Relaxed structures: V

A uniaxial stress strained pure V along [111]. Positive strain is tensile. The atoms and the rest of the lattice relaxed, so that the only stress is the imposed one.

V (Im-3m), -1.5% uniaxial strain along [111], relaxed in r2SCAN (our DFT code):
{"group": "R-3m", "cell": {"a": 4.248, "c": 2.543}, "sites": [["V", "3a", 0, 0, 0]]}

V (Im-3m), -1.5% uniaxial strain along [111], relaxed in PBEsol (our DFT code):
{"group": "R-3m", "cell": {"a": 4.212, "c": 2.523}, "sites": [["V", "3a", 0, 0, 0]]}

V (Im-3m), -1.5% uniaxial strain along [111], relaxed in AM05 (VASP):
{"group": "R-3m", "cell": {"a": 4.212, "c": 2.524}, "sites": [["V", "3a", 0, 0, 0]]}

V (Im-3m), -1.5% uniaxial strain along [111], relaxed in r2SCAN+rVV10 (VASP):
{"group": "R-3m", "cell": {"a": 4.241, "c": 2.54}, "sites": [["V", "3a", 0, 0, 0]]}

V (Im-3m), -1.5% uniaxial strain along [111], relaxed in BLYP (SIESTA):
{"group": "R-3m", "cell": {"a": 4.315, "c": 2.584}, "sites": [["V", "3a", 0, 0, 0]]}

V (Im-3m), -0.75% uniaxial strain along [111], relaxed in r2SCAN (our DFT code):
{"group": "R-3m", "cell": {"a": 4.231, "c": 2.563}, "sites": [["V", "3a", 0, 0, 0]]}

V (Im-3m), -0.75% uniaxial strain along [111], relaxed in PBEsol (our DFT code):
{"group": "R-3m", "cell": {"a": 4.197, "c": 2.543}, "sites": [["V", "3a", 0, 0, 0]]}

V (Im-3m), -0.75% uniaxial strain along [111], relaxed in AM05 (VASP):
{"group": "R-3m", "cell": {"a": 4.197, "c": 2.543}, "sites": [["V", "3a", 0, 0, 0]]}

V (Im-3m), -0.75% uniaxial strain along [111], relaxed in r2SCAN+rVV10 (VASP):
{"group": "R-3m", "cell": {"a": 4.225, "c": 2.559}, "sites": [["V", "3a", 0, 0, 0]]}

V (Im-3m), -0.75% uniaxial strain along [111], relaxed in BLYP (SIESTA):
{"group": "R-3m", "cell": {"a": 4.3, "c": 2.603}, "sites": [["V", "3a", 0, 0, 0]]}

V (Im-3m), +0.75% uniaxial strain along [111], relaxed in AM05 (VASP):
{"group": "R-3m", "cell": {"a": 4.171, "c": 2.581}, "sites": [["V", "3a", 0, 0, 0]]}

V (Im-3m), +0.75% uniaxial strain along [111], relaxed in r2SCAN+rVV10 (VASP):
{"group": "R-3m", "cell": {"a": 4.197, "c": 2.598}, "sites": [["V", "3a", 0, 0, 0]]}

V (Im-3m), +0.75% uniaxial strain along [111], relaxed in BLYP (SIESTA):
{"group": "R-3m", "cell": {"a": 4.268, "c": 2.643}, "sites": [["V", "3a", 0, 0, 0]]}

V (Im-3m), +1.5% uniaxial strain along [111], relaxed in AM05 (VASP):
{"group": "R-3m", "cell": {"a": 4.158, "c": 2.6}, "sites": [["V", "3a", 0, 0, 0]]}

V (Im-3m), +1.5% uniaxial strain along [111], relaxed in r2SCAN+rVV10 (VASP):
{"group": "R-3m", "cell": {"a": 4.184, "c": 2.617}, "sites": [["V", "3a", 0, 0, 0]]}

V (Im-3m), +1.5% uniaxial strain along [111], relaxed in BLYP (SIESTA):
{"group": "R-3m", "cell": {"a": 4.255, "c": 2.662}, "sites": [["V", "3a", 0, 0, 0]]}

V (Im-3m), +1.5% uniaxial strain along [111], other dimensions held, relaxed in r2SCAN (our DFT code):
{"group": "R-3m", "cell": {"a": 4.216, "c": 2.621}, "sites": [["V", "3a", 0, 0, 0]]}

V (Im-3m), +1.5% uniaxial strain along [111], other dimensions held, relaxed in PBEsol (our DFT code):
{"group": "R-3m", "cell": {"a": 4.183, "c": 2.6}, "sites": [["V", "3a", 0, 0, 0]]}

V (Im-3m), +1.5% uniaxial strain along [111], other dimensions held, relaxed in AM05 (VASP):
{"group": "R-3m", "cell": {"a": 4.184, "c": 2.6}, "sites": [["V", "3a", 0, 0, 0]]}

V (Im-3m), +1.5% uniaxial strain along [111], other dimensions held, relaxed in r2SCAN+rVV10 (VASP):
{"group": "R-3m", "cell": {"a": 4.211, "c": 2.617}, "sites": [["V", "3a", 0, 0, 0]]}

V (Im-3m), +1.5% uniaxial strain along [111], other dimensions held, relaxed in BLYP (SIESTA):
{"group": "R-3m", "cell": {"a": 4.283, "c": 2.662}, "sites": [["V", "3a", 0, 0, 0]]}
